Crystal record: PtAuIn (Imma)

PtAuIn was built from NiAuIn (Imma) by replacing Ni by Pt.

The geometry is from PBEsol (our DFT code, 420 eV cutoff) under symmetry constraints. Values from the hybrid HSE06 (our DFT code), the machine-learned potential PET-OMat-S and r2SCAN (our DFT code) follow a separate relaxation.

Computing times, on virtual CPUs of a shared AMD EPYC server
Method | k-points | One run
PBEsol (our DFT code) | 8×8×8 | 50 s on 1 CPU
r2SCAN (our DFT code) | 8×8×8 | 40 s on 1 CPU
OFR2 (VASP) | 8×8×8 | not given
HSE06 (our DFT code) | 7×7×7 | 48 s on 6 CPUs
PET-OMat-S | n/a | under 1 s on 1 CPU
One run is the wall time to compute the 6-atom cell from scratch, at fixed geometry with those k-points, plus any analysis of its bands, orbitals and charges, which differs between methods.

HSE06 tends to make a metal's bands too wide and its moments too large, so a GGA is often nearer to measurement. The density of states is a broadened average over interpolated bands, and can be 20% or more from the value at the Fermi level itself.

Formation energy (eV/atom): PBEsol gives −0.278, HSE06 gives −0.407, PET-OMat-S gives −0.312, r2SCAN gives −0.363
Volume per atom (Å³): PBEsol gives 20.64, HSE06 gives 21.07, PET-OMat-S gives 21.56, r2SCAN gives 21.01
Bulk modulus (GPa): PBEsol gives 128, HSE06 gives 119, PET-OMat-S gives 111, r2SCAN gives 123
Density of states at E_F (states/eV per atom): PBEsol gives 0.22, HSE06 gives 0.14, r2SCAN gives 0.18
Shear modulus (GPa): PBEsol gives 50, HSE06 gives 49, PET-OMat-S gives 44, r2SCAN gives 48
Debye temperature from elasticity (K): PBEsol gives 233, HSE06 gives 231, PET-OMat-S gives 220, r2SCAN gives 230
Highest phonon at Γ (cm⁻¹): PBEsol gives 203, HSE06 gives 196, PET-OMat-S gives 194, r2SCAN gives 197

It has no band gap in PBEsol. It has none in HSE06 either. Local-orbital BLYP in the program SIESTA disagrees on the volume per atom, giving 23.33 Å³.

At 0 K, PBEsol finds no imaginary vibration at the zone centre.

data_PtAuIn
_symmetry_space_group_name_H-M 'Imma'
_symmetry_Int_Tables_number 74
_cell_length_a 5.657
_cell_length_b 7.17
_cell_length_c 6.107
_cell_angle_alpha 90
_cell_angle_beta 90
_cell_angle_gamma 90
loop_
_atom_site_label
_atom_site_fract_x
_atom_site_fract_y
_atom_site_fract_z
Pt1 0.25 0.25 0.75
In1 0 0 0.5
Au1 0 0 0